Relaxed structures: VWNi8

In VWNi8, every W atom was replaced by Ti, Nb, Mo or Ta. Each began in the structure of VWNi8, and the atoms and the lattice relaxed within its symmetry.

VWNi8 (Pmmm), relaxed in r2SCAN (VASP):
{"group": "Pmmm", "cell": {"a": 2.539, "b": 3.541, "c": 12.484}, "sites": [["Ni", "2q", 0, 0, 0.2046], ["Ni", "2q", 0, 0, 0.4005], ["Ni", "2t", 0.5, 0.5, 0.1066], ["Ni", "2t", 0.5, 0.5, 0.303], ["V", "1h", 0.5, 0.5, 0.5], ["W", "1a", 0, 0, 0]]}

VWNi8 (Pmmm), relaxed in PBEsol (VASP):
{"group": "Pmmm", "cell": {"a": 2.532, "b": 3.529, "c": 12.427}, "sites": [["Ni", "2q", 0, 0, 0.2045], ["Ni", "2q", 0, 0, 0.4008], ["Ni", "2t", 0.5, 0.5, 0.1063], ["Ni", "2t", 0.5, 0.5, 0.303], ["V", "1h", 0.5, 0.5, 0.5], ["W", "1a", 0, 0, 0]]}

VWNi8 (Pmmm), relaxed in SG4 (VASP):
{"group": "Pmmm", "cell": {"a": 2.535, "b": 3.532, "c": 12.449}, "sites": [["Ni", "2q", 0, 0, 0.2044], ["Ni", "2q", 0, 0, 0.4007], ["Ni", "2t", 0.5, 0.5, 0.1062], ["Ni", "2t", 0.5, 0.5, 0.3029], ["V", "1h", 0.5, 0.5, 0.5], ["W", "1a", 0, 0, 0]]}

TiVNi8 (Pmmm), relaxed in PBEsol (VASP):
{"group": "Pmmm", "cell": {"a": 2.504, "b": 3.518, "c": 12.455}, "sites": [["Ni", "2q", 0, 0, 0.2047], ["Ni", "2q", 0, 0, 0.4007], ["Ni", "2t", 0.5, 0.5, 0.107], ["Ni", "2t", 0.5, 0.5, 0.3022], ["Ti", "1a", 0, 0, 0], ["V", "1h", 0.5, 0.5, 0.5]]}

TiVNi8 (Pmmm), relaxed in SG4 (VASP):
{"group": "Pmmm", "cell": {"a": 2.509, "b": 3.52, "c": 12.477}, "sites": [["Ni", "2q", 0, 0, 0.2047], ["Ni", "2q", 0, 0, 0.4007], ["Ni", "2t", 0.5, 0.5, 0.107], ["Ni", "2t", 0.5, 0.5, 0.3022], ["Ti", "1a", 0, 0, 0], ["V", "1h", 0.5, 0.5, 0.5]]}

NbVNi8 (Pmmm), relaxed in PBEsol (VASP):
{"group": "Pmmm", "cell": {"a": 2.531, "b": 3.512, "c": 12.648}, "sites": [["Nb", "1a", 0, 0, 0], ["Ni", "2q", 0, 0, 0.2088], ["Ni", "2q", 0, 0, 0.4024], ["Ni", "2t", 0.5, 0.5, 0.1146], ["Ni", "2t", 0.5, 0.5, 0.306], ["V", "1h", 0.5, 0.5, 0.5]]}

NbVNi8 (Pmmm), relaxed in SG4 (VASP):
{"group": "Pmmm", "cell": {"a": 2.534, "b": 3.515, "c": 12.662}, "sites": [["Nb", "1a", 0, 0, 0], ["Ni", "2q", 0, 0, 0.2086], ["Ni", "2q", 0, 0, 0.4023], ["Ni", "2t", 0.5, 0.5, 0.1143], ["Ni", "2t", 0.5, 0.5, 0.3058], ["V", "1h", 0.5, 0.5, 0.5]]}

VMoNi8 (Pmmm), relaxed in PBEsol (VASP):
{"group": "Pmmm", "cell": {"a": 2.51, "b": 3.543, "c": 12.417}, "sites": [["Mo", "1a", 0, 0, 0], ["Ni", "2q", 0, 0, 0.2043], ["Ni", "2q", 0, 0, 0.4006], ["Ni", "2t", 0.5, 0.5, 0.1061], ["Ni", "2t", 0.5, 0.5, 0.3028], ["V", "1h", 0.5, 0.5, 0.5]]}

VMoNi8 (Pmmm), relaxed in SG4 (VASP):
{"group": "Pmmm", "cell": {"a": 2.513, "b": 3.546, "c": 12.436}, "sites": [["Mo", "1a", 0, 0, 0], ["Ni", "2q", 0, 0, 0.2041], ["Ni", "2q", 0, 0, 0.4005], ["Ni", "2t", 0.5, 0.5, 0.1059], ["Ni", "2t", 0.5, 0.5, 0.3027], ["V", "1h", 0.5, 0.5, 0.5]]}

TaVNi8 (Pmmm), relaxed in PBEsol (VASP):
{"group": "Pmmm", "cell": {"a": 2.559, "b": 3.494, "c": 12.61}, "sites": [["Ni", "2q", 0, 0, 0.2082], ["Ni", "2q", 0, 0, 0.4024], ["Ni", "2t", 0.5, 0.5, 0.1129], ["Ni", "2t", 0.5, 0.5, 0.3054], ["Ta", "1a", 0, 0, 0], ["V", "1h", 0.5, 0.5, 0.5]]}

TaVNi8 (Pmmm), relaxed in SG4 (VASP):
{"group": "Pmmm", "cell": {"a": 2.563, "b": 3.496, "c": 12.632}, "sites": [["Ni", "2q", 0, 0, 0.2082], ["Ni", "2q", 0, 0, 0.4023], ["Ni", "2t", 0.5, 0.5, 0.1128], ["Ni", "2t", 0.5, 0.5, 0.3053], ["Ta", "1a", 0, 0, 0], ["V", "1h", 0.5, 0.5, 0.5]]}
